Computed properties of CuV2Si2 (P4/mbm)

CuV2Si2 was modelled from FeTi2Si2 (P4/mbm) by replacing Ti by V, then replacing Fe by Cu.

VASP relaxed the cell in r2SCAN, with PBE PAW potentials (Si, V_sv, Cu), a 500 eV cutoff, Gaussian smearing of 0.1 eV. That geometry also served for HLE17 (VASP). A copy was also relaxed with PBEsol (VASP) and the machine-learned potential SevenNet-0.

Computing times, on virtual CPUs of a shared Intel Xeon server
Method | k-points | One run
r2SCAN (VASP) | 5×5×9 | not given
PBEsol (VASP) | 5×5×9 | not given
HLE17 (VASP) | 5×5×9 | not given
r2SCAN+rVV10 (VASP) | 5×5×9 | not given
SevenNet-0 | n/a | under 1 s on 1 CPU
PBEsol+DMFT (w2dynamics) | 10×6×6 | 6.4 min on 8 CPUs
One run is the wall time to compute the 10-atom cell from scratch, at fixed geometry with those k-points, plus any analysis of its bands, orbitals and charges, which differs between methods. DMFT's k-points and times are for primitive cells, which can have fewer atoms, and one run covers its bands and all the iterations of its loop.

Optical values are for the mean permittivity over polarisations, from direct transitions, broadened by 0.1 eV or more, and lack excitons, local fields and phonons. They have a k-mesh of their own (8×8×14), which can leave them a few per cent off. Free electrons have Gaussian fillings of 0.2 eV here, and an assumed damping of 0.1 eV. In tests on known metals, the reflectance of orange or red light was typically 5 points off, but up to 30 in coloured ones such as copper and gold. In tests on known crystals, the index and extinction at 193 nm were typically 0.1 off, and at times 0.6. HLE17 is the meta-GGA TPSS with its exchange raised by a quarter and its correlation halved, for band gaps. The density of states is a broadened average over interpolated bands, and can be 20% or more from the value at the Fermi level itself.

data_CuV2Si2
_symmetry_space_group_name_H-M 'P4/mbm'
_symmetry_Int_Tables_number 127
_cell_length_a 6.165
_cell_length_b 6.165
_cell_length_c 3.368
_cell_angle_alpha 90
_cell_angle_beta 90
_cell_angle_gamma 90
loop_
_atom_site_label
_atom_site_fract_x
_atom_site_fract_y
_atom_site_fract_z
Si1 0.1332 0.3668 0.5
V1 0.3316 0.1684 0
Cu1 0 0 0.5

Formation energy (eV/atom): r2SCAN gives −0.276, PBEsol gives −0.328, SevenNet-0 gives −0.358
Volume per atom (Å³): r2SCAN gives 12.80, PBEsol gives 12.68, SevenNet-0 gives 12.52
Reflectance at 589 nm (%): r2SCAN gives 50.7, PBEsol gives 49.5, HLE17 gives 46.0
Refractive index at 589 nm: r2SCAN gives 3.00, PBEsol gives 2.95, HLE17 gives 2.78
Extinction coefficient at 193 nm: r2SCAN gives 2.04, PBEsol gives 2.55, HLE17 gives 2.68
Bulk modulus (GPa): SevenNet-0 gives 167
Density of states at E_F (states/eV per atom): r2SCAN gives 1.03, PBEsol gives 1.07, HLE17 gives 1.18

It has no band gap in r2SCAN, and the states at the Fermi level are mainly V d. Dynamical mean-field theory (PBEsol+DMFT in w2dynamics; U = 4.9 eV and J = 0.64 eV on V d) describes the paramagnet at 600 K. Such results depend on U and J. The paramagnet is a Fermi liquid. It has a mass enhancement of 1.4 and no large unscreened d moment.

At 0 K, SevenNet-0 finds no imaginary vibration in a supercell of 20 atoms.